Relaxed structures: SrIrGaO6

In SrIrGaO6, one Ga atom in 6 was replaced by Zn or Pb. All runs used one cell of 54 atoms, in which the atoms and the lattice relaxed.

SrIrGaO6 (P312), relaxed in HSE06:
{"group": "P312", "cell": {"a": 5.165, "c": 5.324}, "sites": [["Ga", "1f", "2/3", "1/3", 0.5], ["Ir", "1d", "1/3", "2/3", 0.5], ["O", "6l", 0.0114, 0.4056, 0.2958], ["Sr", "1a", 0, 0, 0]]}

SrIrGaO6 (P312), relaxed in HSE03:
{"group": "P312", "cell": {"a": 5.166, "c": 5.326}, "sites": [["Ga", "1f", "2/3", "1/3", 0.5], ["Ir", "1d", "1/3", "2/3", 0.5], ["O", "6l", 0.0114, 0.4043, 0.2961], ["Sr", "1a", 0, 0, 0]]}

Zn substituting for Ga in SrIrGaO6 (P312), 1 in 6, relaxed in r2SCAN:
{"group": "R32", "cell": {"a": 8.935, "c": 32.054}, "sites": [["Ga", "3a", 0, 0, 0], ["Ga", "6c", 0, 0, 0.1668], ["Ga", "6c", 0, 0, 0.3329], ["Ir", "9d", 0, 0.3338, 0], ["Ir", "9e", 0, 0.3358, 0.5], ["O", "18f", 0.0756, 0.2103, 0.1328], ["O", "18f", 0.0803, 0.2126, 0.9668], ["O", "18f", 0.0808, 0.2123, 0.6337], ["O", "18f", 0.0819, 0.2134, 0.3001], ["O", "18f", 0.0844, 0.2238, 0.4667], ["O", "18f", 0.0888, 0.2139, 0.801], ["Sr", "18f", 0.0006, 0.6696, 0.0834], ["Zn", "3b", 0, 0, 0.5]]}

Zn substituting for Ga in SrIrGaO6 (P312), 1 in 6, relaxed in PBEsol:
{"group": "R32", "cell": {"a": 8.931, "c": 31.859}, "sites": [["Ga", "3b", 0, 0, 0.5], ["Ga", "6c", 0, 0, 0.1669], ["Ga", "6c", 0, 0, 0.3334], ["Ir", "9d", 0, 0.3357, 0], ["Ir", "9e", 0, 0.3337, 0.5], ["O", "18f", 0.0782, 0.2122, 0.6326], ["O", "18f", 0.0831, 0.2146, 0.4668], ["O", "18f", 0.0832, 0.2142, 0.1336], ["O", "18f", 0.0842, 0.2151, 0.8], ["O", "18f", 0.0864, 0.2247, 0.9667], ["O", "18f", 0.0898, 0.215, 0.3009], ["Sr", "18f", 0.0004, 0.669, 0.5834], ["Zn", "3a", 0, 0, 0]]}

Zn substituting for Ga in SrIrGaO6 (P312), 1 in 6, relaxed in HSE06:
{"group": "R32", "cell": {"a": 8.975, "c": 31.826}, "sites": [["Ga", "3b", 0, 0, 0.5], ["Ga", "6c", 0, 0, 0.1668], ["Ga", "6c", 0, 0, 0.3333], ["Ir", "9d", 0, 0.3373, 0], ["Ir", "9e", 0, 0.3338, 0.5], ["O", "18f", 0.0644, 0.2047, 0.6322], ["O", "18f", 0.065, 0.2052, 0.4658], ["O", "18f", 0.065, 0.2049, 0.1325], ["O", "18f", 0.0657, 0.2056, 0.7991], ["O", "18f", 0.0756, 0.2214, 0.9664], ["O", "18f", 0.0806, 0.21, 0.3004], ["Sr", "18f", 0.0008, 0.6702, 0.5835], ["Zn", "3a", 0, 0, 0]]}

Pb substituting for Ga in SrIrGaO6 (P312), 1 in 6, relaxed in r2SCAN:
{"group": "R32", "cell": {"a": 9.01, "c": 31.965}, "sites": [["Ga", "3a", 0, 0, 0], ["Ga", "6c", 0, 0, 0.1669], ["Ga", "6c", 0, 0, 0.3323], ["Ir", "9d", 0, 0.3343, 0], ["Ir", "9e", 0, 0.3487, 0.5], ["O", "18f", 0.0763, 0.2111, 0.9665], ["O", "18f", 0.0767, 0.2096, 0.1335], ["O", "18f", 0.0799, 0.2111, 0.6342], ["O", "18f", 0.0811, 0.2138, 0.2998], ["O", "18f", 0.0829, 0.2354, 0.4645], ["O", "18f", 0.0994, 0.2143, 0.8012], ["Pb", "3b", 0, 0, 0.5], ["Sr", "18f", 0.0025, 0.6733, 0.0822]]}

Pb substituting for Ga in SrIrGaO6 (P312), 1 in 6, relaxed in PBEsol:
{"group": "R32", "cell": {"a": 9.012, "c": 31.745}, "sites": [["Ga", "3b", 0, 0, 0.5], ["Ga", "6c", 0, 0, 0.1676], ["Ga", "6c", 0, 0, 0.3333], ["Ir", "9d", 0, 0.3489, 0], ["Ir", "9e", 0, 0.3344, 0.5], ["O", "18f", 0.0773, 0.2105, 0.6331], ["O", "18f", 0.0796, 0.2134, 0.4665], ["O", "18f", 0.0822, 0.213, 0.134], ["O", "18f", 0.0839, 0.2157, 0.7998], ["O", "18f", 0.0851, 0.2379, 0.9644], ["O", "18f", 0.1012, 0.2154, 0.3012], ["Pb", "3a", 0, 0, 0], ["Sr", "18f", 0.0023, 0.6731, 0.5823]]}

Pb substituting for Ga in SrIrGaO6 (P312), 1 in 6, relaxed in HSE06 (doubtful: this method may have relaxed the cell to another structure than the given one):
{"group": "R32", "cell": {"a": 9.051, "c": 31.974}, "sites": [["Ga", "3a", 0, 0, 0], ["Ga", "6c", 0, 0, 0.1815], ["Ga", "6c", 0, 0, 0.3334], ["Ir", "9d", 0, 0.3342, 0], ["Ir", "9e", 0, 0.3428, 0.5], ["O", "18f", 0.0542, 0.2026, 0.1358], ["O", "18f", 0.0592, 0.2028, 0.9656], ["O", "18f", 0.0614, 0.2033, 0.6325], ["O", "18f", 0.0632, 0.2042, 0.2993], ["O", "18f", 0.085, 0.2333, 0.465], ["O", "18f", 0.1079, 0.2202, 0.7983], ["Pb", "3b", 0, 0, 0.5], ["Sr", "18f", 0.0019, 0.6707, 0.9185]]}

Pb substituting for Ga in SrIrGaO6 (P312), 1 in 6, relaxed in HSE03 (doubtful: this method may have relaxed the cell to another structure than the given one):
{"group": "R32", "cell": {"a": 9.054, "c": 31.972}, "sites": [["Ga", "3b", 0, 0, 0.5], ["Ga", "6c", 0, 0, 0.1667], ["Ga", "6c", 0, 0, 0.3187], ["Ir", "9d", 0, 0.343, 0], ["Ir", "9e", 0, 0.3342, 0.5], ["O", "18f", 0.0552, 0.2028, 0.6359], ["O", "18f", 0.0604, 0.2033, 0.4657], ["O", "18f", 0.0625, 0.2037, 0.1326], ["O", "18f", 0.0644, 0.2048, 0.7993], ["O", "18f", 0.0842, 0.2332, 0.9649], ["O", "18f", 0.1079, 0.2201, 0.2984], ["Pb", "3a", 0, 0, 0], ["Sr", "18f", 0.0016, 0.6706, 0.4186]]}
